Relaxed structures: BaO4

In BaO4, a fraction x of the Ba atoms was replaced by Sr. Every composition used one cell of 10 atoms with 2 of these sites, and the atoms and the lattice relaxed.

BaO4 (C2/c), relaxed in LDA (VASP):
{"group": "C2/c", "cell": {"a": 4.829, "b": 8.218, "c": 6.519, "beta": 91.97}, "sites": [["Ba", "4e", 0, 0.1594, 0.75], ["O", "8f", 0.0433, 0.166, 0.1531], ["O", "8f", 0.0953, 0.4677, 0.5605]]}

BaO4 (C2/c), relaxed in OFR2 (VASP):
{"group": "C2/c", "cell": {"a": 4.888, "b": 8.362, "c": 6.685, "beta": 92.26}, "sites": [["Ba", "4e", 0, 0.1585, 0.75], ["O", "8f", 0.0451, 0.1641, 0.1539], ["O", "8f", 0.0932, 0.4673, 0.5623]]}

BaO4 (C2/c), relaxed in r2SCAN+D3(BJ)-ATM (our DFT code):
{"group": "C2/c", "cell": {"a": 4.916, "b": 8.408, "c": 6.727, "beta": 92.42}, "sites": [["Ba", "4e", 0, 0.1601, 0.75], ["O", "8f", 0.0377, 0.1643, 0.1545], ["O", "8f", 0.0875, 0.4695, 0.5642]]}

BaO4 (C2/c), relaxed in HSE06 (our DFT code):
{"group": "C2/c", "cell": {"a": 4.897, "b": 8.386, "c": 6.936, "beta": 96.2}, "sites": [["Ba", "4e", 0, 0.1669, 0.75], ["O", "8f", 0.0134, 0.1538, 0.1533], ["O", "8f", 0.0711, 0.4742, 0.5746]]}

BaO4 (C2/c), relaxed in HSE12s (our DFT code):
{"group": "C2/c", "cell": {"a": 4.845, "b": 8.357, "c": 6.89, "beta": 95.76}, "sites": [["Ba", "4e", 0, 0.1672, 0.75], ["O", "8f", 0.011, 0.1546, 0.1521], ["O", "8f", 0.0666, 0.475, 0.5748]]}

BaO4 (C2/c), relaxed in vdW-DF2 (SIESTA):
{"group": "C2/c", "cell": {"a": 5.1, "b": 8.619, "c": 6.91, "beta": 91.05}, "sites": [["Ba", "4e", 0, 0.1555, 0.75], ["O", "8f", 0.0585, 0.1683, 0.1578], ["O", "8f", 0.0973, 0.4642, 0.5529]]}

BaSrO8 (C2), relaxed in PBEsol (our DFT code):
{"group": "C2", "cell": {"a": 4.913, "b": 8.15, "c": 6.472, "beta": 92.6}, "sites": [["Ba", "2a", 0, 0.8447, 0], ["O", "4c", 0.0569, 0.1674, 0.9068], ["O", "4c", 0.0783, 0.837, 0.4181], ["O", "4c", 0.0903, 0.5356, 0.7885], ["O", "4c", 0.1142, 0.4631, 0.3077], ["Sr", "2b", 0, 0.1491, 0.5]]}

BaSrO8 (C2), relaxed in LDA (VASP):
{"group": "C2", "cell": {"a": 4.828, "b": 7.965, "c": 6.35, "beta": 91.46}, "sites": [["Ba", "2a", 0, 0.8416, 0], ["O", "4c", 0.0484, 0.1711, 0.901], ["O", "4c", 0.0734, 0.8353, 0.4124], ["O", "4c", 0.091, 0.5336, 0.7876], ["O", "4c", 0.1155, 0.4625, 0.3146], ["Sr", "2b", 0, 0.1535, 0.5]]}

BaSrO8 (C2), relaxed in OFR2 (VASP):
{"group": "C2", "cell": {"a": 4.895, "b": 8.136, "c": 6.507, "beta": 91.95}, "sites": [["Ba", "2a", 0, 0.8429, 0], ["O", "4c", 0.054, 0.1677, 0.9033], ["O", "4c", 0.0784, 0.8378, 0.415], ["O", "4c", 0.0905, 0.5344, 0.792], ["O", "4c", 0.1161, 0.463, 0.3115], ["Sr", "2b", 0, 0.1516, 0.5]]}

BaSrO8 (C2), relaxed in r2SCAN+D3(BJ)-ATM (our DFT code):
{"group": "C2", "cell": {"a": 4.921, "b": 8.147, "c": 6.531, "beta": 92.03}, "sites": [["Ba", "2a", 0, 0.8416, 0], ["O", "4c", 0.0468, 0.1686, 0.9033], ["O", "4c", 0.0711, 0.8377, 0.4144], ["O", "4c", 0.0833, 0.5318, 0.7918], ["O", "4c", 0.1138, 0.464, 0.3154], ["Sr", "2b", 0, 0.1542, 0.5]]}

BaSrO8 (C2), relaxed in HSE06 (our DFT code):
{"group": "C2", "cell": {"a": 4.874, "b": 8.119, "c": 6.801, "beta": 96.49}, "sites": [["Ba", "2a", 0, 0.8346, 0], ["O", "4c", 0.0146, 0.158, 0.9008], ["O", "4c", 0.0346, 0.849, 0.4069], ["O", "4c", 0.0554, 0.5233, 0.8129], ["O", "4c", 0.1022, 0.4697, 0.3323], ["Sr", "2b", 0, 0.1656, 0.5]]}

BaSrO8 (C2), relaxed in vdW-DF2 (SIESTA):
{"group": "C2", "cell": {"a": 5.08, "b": 8.403, "c": 6.693, "beta": 91.27}, "sites": [["Ba", "2a", 0, 0.8416, 0], ["O", "4c", 0.0556, 0.1707, 0.9033], ["O", "4c", 0.0899, 0.8344, 0.421], ["O", "4c", 0.0949, 0.5366, 0.7889], ["O", "4c", 0.1165, 0.4639, 0.302], ["Sr", "2b", 0, 0.1473, 0.5]]}

SrO4 (C2/c), relaxed in r2SCAN+D3(BJ)-ATM (our DFT code):
{"group": "C2/c", "cell": {"a": 4.886, "b": 7.92, "c": 6.333, "beta": 93.51}, "sites": [["O", "8f", 0.0732, 0.1644, 0.1632], ["O", "8f", 0.1041, 0.4633, 0.5496], ["Sr", "4e", 0, 0.1528, 0.75]]}

SrO4 (C2/c), relaxed in HSE06 (our DFT code):
{"group": "C2/c", "cell": {"a": 4.964, "b": 8.337, "c": 6.265, "beta": 97.65}, "sites": [["O", "8f", 0.0948, 0.1581, 0.1806], ["O", "8f", 0.1166, 0.4723, 0.5291], ["Sr", "4e", 0, 0.1445, 0.75]]}

SrO4 (C2/c), relaxed in vdW-DF2 (SIESTA):
{"group": "C2/c", "cell": {"a": 5.019, "b": 8.159, "c": 6.509, "beta": 93.0}, "sites": [["O", "8f", 0.0829, 0.1661, 0.1652], ["O", "8f", 0.1083, 0.4607, 0.5448], ["Sr", "4e", 0, 0.1504, 0.75]]}
